Relaxed structures: LaLuO3

A uniaxial stress strained LaLuO3 along [11-20]. Positive strain is tensile. Indices refer to the conventional cell of the ordered crystal (P3m1). The atoms and the rest of the lattice relaxed, so that the only stress is the imposed one.

LaLuO3 (P3m1), -0.75% uniaxial strain along [11-20], relaxed in PBEsol (VASP):
{"group": "Cm", "cell": {"a": 6.506, "b": 3.701, "c": 5.858, "beta": 90.53}, "sites": [["La", "2a", 0.0019, 0, 0.775], ["Lu", "2a", 0.3293, 0, 0.2659], ["O", "2a", 0.1709, 0.5, 0.0044], ["O", "2a", 0.3318, 0, 0.6274], ["O", "2a", 0.4994, 0.5, 0.3272]]}

LaLuO3 (P3m1), +0.75% uniaxial strain along [11-20], relaxed in PBEsol (VASP):
{"group": "Cm", "cell": {"a": 6.415, "b": 3.757, "c": 5.854, "beta": 90.52}, "sites": [["La", "2a", 0.0019, 0, 0.775], ["Lu", "2a", 0.1628, 0.5, 0.266], ["O", "2a", 0.1652, 0.5, 0.6275], ["O", "2a", 0.3374, 0, 0.0044], ["O", "2a", 0.4995, 0.5, 0.3272]]}

LaLuO3 (P3m1), +1.5% uniaxial strain along [11-20], relaxed in PBEsol (VASP):
{"group": "Cm", "cell": {"a": 6.376, "b": 3.785, "c": 5.855, "beta": 91.02}, "sites": [["La", "2a", 0.0037, 0, 0.7749], ["Lu", "2a", 0.1592, 0.5, 0.2662], ["O", "2a", 0.1637, 0.5, 0.6277], ["O", "2a", 0.341, 0, 0.0041], ["O", "2a", 0.499, 0.5, 0.3272]]}

LaLuO3 (P3m1), +1.5% uniaxial strain along [11-20], other dimensions held, relaxed in PBEsol (VASP):
{"group": "Cm", "cell": {"a": 6.459, "b": 3.785, "c": 5.855, "beta": 90.0}, "sites": [["La", "2a", 0.0013, 0, 0.7753], ["Lu", "2a", 0.1639, 0.5, 0.2672], ["O", "2a", 0.1654, 0.5, 0.6282], ["O", "2a", 0.3363, 0, 0.003], ["O", "2a", 0.4997, 0.5, 0.3263]]}
